Magnetic moments of Li2FeVF7 (Imm2)

The starting structure is that of Na2Fe2F7 (Imm2), with the Fe on one of its sites replaced by V, and Na replaced by Li.

Method
VASP relaxed the atoms and the lattice in PBE+U, with PBE PAW potentials (Li_sv, F, V_pv, Fe_pv), a 520 eV cutoff, Gaussian smearing of 0.05 eV, U = 3.25 eV on V d, U = 5.3 eV on Fe d and 4×4×4 k-points along the computed cell's own vectors. r2SCAN was run once at that geometry, with no U, from the same starting spins. The spins are collinear and spin–orbit coupling is left out, so no moment has an orbital part. An atom's moment is the part within a sphere round it, so the atoms' moments needn't add up to the cell's. In a test, such moments on V to Ni lay typically 0.2 to 0.4 μB from measured ordered moments. In a test, a search of spin orders like the one below ended with antiparallel spins for three in four known antiferromagnets, and with parallel ones for seven in eight ferromagnets.

Computing times, on virtual CPUs of a shared Intel Xeon server
Method | k-points | Work | Runs | Total CPU time
PBE+U (VASP) | 4×4×4 | 1 cell of 22 atoms, relaxed | 6 | 24 h
r2SCAN (VASP) | 4×4×4 | 1 cell of 22 atoms, fixed geometry | 1 | 13 h
A total includes any relaxation, mostly from another method's geometry, and further runs for band edges, spin states, other properties or references, whose cells and meshes can differ.

A machine-learned potential finds that the relaxed structure, once disturbed, distorts and gains about 55 meV per atom or more. The PBE+U formation energy is against the pure elements, each relaxed by the same method but with no U on V or Fe. It includes the fitted corrections of Wang et al. (2021) that the Materials Project uses: −0.462 eV for each F, −1.700 eV for each V and −2.256 eV for each Fe. In a test on known compounds, such values lay typically 0.05 eV per atom from measured enthalpies, and over 0.18 in one case of ten. It doesn't show whether the crystal is stable against other compounds.

Results
Property | Method and value
Net spin moment of the 22-atom cell | PBE+U gives 4.00 μB, r2SCAN gives 4.00 μB
Formation energy | PBE+U gives −2.988 eV/atom
Volume | PBE+U gives 13.01 Å³ per atom

In PBE+U the state given has antiparallel spins that don't cancel, and a gap at the computed k-points. Its spins started with sizes of 3 μB on V and 5 μB on Fe. The crystal was first relaxed from a start with parallel spins, and two other patterns of signs were then tried at that geometry. The lower lay 5 meV per atom of Fe or V below the first state, so it was relaxed in its turn and is the one given. The first had parallel spins, with a net moment of 12.00 μB for this cell. So small a difference leaves the true order open. The relaxation kept the symmetry of the atoms and their starting spins. Any distortions of under 0.02 Å were then averaged out.

Structure
The crystal is orthorhombic (Imm2). Its 22-atom cell in extended XYZ format, in Å:
22
Lattice="-3.8768 5.3297 3.4642 3.8768 -5.3297 3.4642 3.8768 5.3297 -3.4642" pbc="T T T"
Li 0 8.571 0.814
Li 0 2.089 0.814
Li 2.488 5.33 -0.363
Li 1.389 0 3.101
F 3.877 2.182 2.803
F 3.877 -2.182 2.803
F 2.212 1.406 0.52
F 1.665 3.924 3.984
F -1.665 3.924 3.984
F 5.542 1.406 0.52
F 2.25 4.071 1.223
F 1.626 1.259 4.687
F 2.25 6.589 1.223
F 1.626 -1.259 4.687
F 0 0 6.756
F 3.877 3.89 -0.844
F 0 1.439 2.62
F 0 5.33 2.172
V 1.914 5.33 2.679
V -1.914 5.33 2.679
Fe 3.877 2.709 0.924
Fe 0 2.621 4.388

Spin moments in μB, in the same order of atoms:
PBE+U: 0.00 0.00 0.00 0.00 0.04 0.04 0.02 0.02 0.02 0.02 0.02 0.02 0.02 0.02 −0.01 0.02 0.02 −0.03 −1.89 −1.89 3.78 3.78
r2SCAN: 0.00 0.00 0.00 0.00 0.08 0.08 0.03 0.03 0.03 0.03 0.03 0.03 0.03 0.03 −0.02 0.04 0.04 −0.04 −1.96 −1.96 3.78 3.78